Relaxed structures: Mg2HfTiN4

In Mg2HfTiN4, a fraction x of the Mg atoms was replaced by Zn. Every composition used one cell of 8 atoms with 2 of these sites, and the atoms and the lattice relaxed.

Mg2HfTiN4 (P2/m), relaxed in LDA (VASP):
{"group": "P2/m", "cell": {"a": 5.291, "b": 3.067, "c": 5.301, "beta": 109.5}, "sites": [["Hf", "1e", 0.5, 0.5, 0], ["Mg", "1a", 0, 0, 0], ["Mg", "1f", 0, 0.5, 0.5], ["N", "2m", 0.2636, 0, 0.7466], ["N", "2n", 0.2679, 0.5, 0.2636], ["Ti", "1g", 0.5, 0, 0.5]]}

Mg2HfTiN4 (P2/m), relaxed in N12 (VASP):
{"group": "P2/m", "cell": {"a": 5.299, "b": 3.069, "c": 5.303, "beta": 109.44}, "sites": [["Hf", "1e", 0.5, 0.5, 0], ["Mg", "1a", 0, 0, 0], ["Mg", "1f", 0, 0.5, 0.5], ["N", "2m", 0.2631, 0, 0.7469], ["N", "2n", 0.2674, 0.5, 0.2634], ["Ti", "1g", 0.5, 0, 0.5]]}

MgZnHfTiN4 (P2/m), relaxed in PBEsol (our DFT code):
{"group": "P2/m", "cell": {"a": 5.285, "b": 3.101, "c": 5.361, "beta": 109.26}, "sites": [["Hf", "1e", 0.5, 0.5, 0], ["Mg", "1f", 0, 0.5, 0.5], ["N", "2m", 0.265, 0, 0.7458], ["N", "2n", 0.2705, 0.5, 0.2683], ["Ti", "1g", 0.5, 0, 0.5], ["Zn", "1a", 0, 0, 0]]}

MgZnHfTiN4 (P2/m), relaxed in LDA (VASP):
{"group": "P2/m", "cell": {"a": 5.231, "b": 3.077, "c": 5.32, "beta": 109.32}, "sites": [["Hf", "1e", 0.5, 0.5, 0], ["Mg", "1f", 0, 0.5, 0.5], ["N", "2m", 0.2641, 0, 0.7459], ["N", "2n", 0.2694, 0.5, 0.2675], ["Ti", "1g", 0.5, 0, 0.5], ["Zn", "1a", 0, 0, 0]]}

MgZnHfTiN4 (P2/m), relaxed in N12 (VASP):
{"group": "P2/m", "cell": {"a": 5.251, "b": 3.08, "c": 5.326, "beta": 109.14}, "sites": [["Hf", "1e", 0.5, 0.5, 0], ["Mg", "1f", 0, 0.5, 0.5], ["N", "2m", 0.2644, 0, 0.7462], ["N", "2n", 0.2706, 0.5, 0.2689], ["Ti", "1g", 0.5, 0, 0.5], ["Zn", "1a", 0, 0, 0]]}

Zn2HfTiN4 (P2/m), unstable to distortion according to a learned potential, relaxed in PBEsol (our DFT code):
{"group": "P2/m", "cell": {"a": 5.27, "b": 3.109, "c": 5.391, "beta": 110.61}, "sites": [["Hf", "1e", 0.5, 0.5, 0], ["N", "2m", 0.2657, 0, 0.7433], ["N", "2n", 0.2697, 0.5, 0.263], ["Ti", "1g", 0.5, 0, 0.5], ["Zn", "1a", 0, 0, 0], ["Zn", "1f", 0, 0.5, 0.5]]}

Zn2HfTiN4 (P2/m), unstable to distortion according to a learned potential, relaxed in r2SCAN (our DFT code):
{"group": "P2/m", "cell": {"a": 5.303, "b": 3.12, "c": 5.405, "beta": 110.28}, "sites": [["Hf", "1e", 0.5, 0.5, 0], ["N", "2m", 0.2665, 0, 0.745], ["N", "2n", 0.2699, 0.5, 0.2635], ["Ti", "1g", 0.5, 0, 0.5], ["Zn", "1a", 0, 0, 0], ["Zn", "1f", 0, 0.5, 0.5]]}

Zn2HfTiN4 (P2/m), unstable to distortion according to a learned potential, relaxed in N12 (VASP):
{"group": "P2/m", "cell": {"a": 5.251, "b": 3.093, "c": 5.354, "beta": 110.17}, "sites": [["Hf", "1e", 0.5, 0.5, 0], ["N", "2m", 0.2672, 0, 0.7461], ["N", "2n", 0.2712, 0.5, 0.2642], ["Ti", "1g", 0.5, 0, 0.5], ["Zn", "1a", 0, 0, 0], ["Zn", "1f", 0, 0.5, 0.5]]}
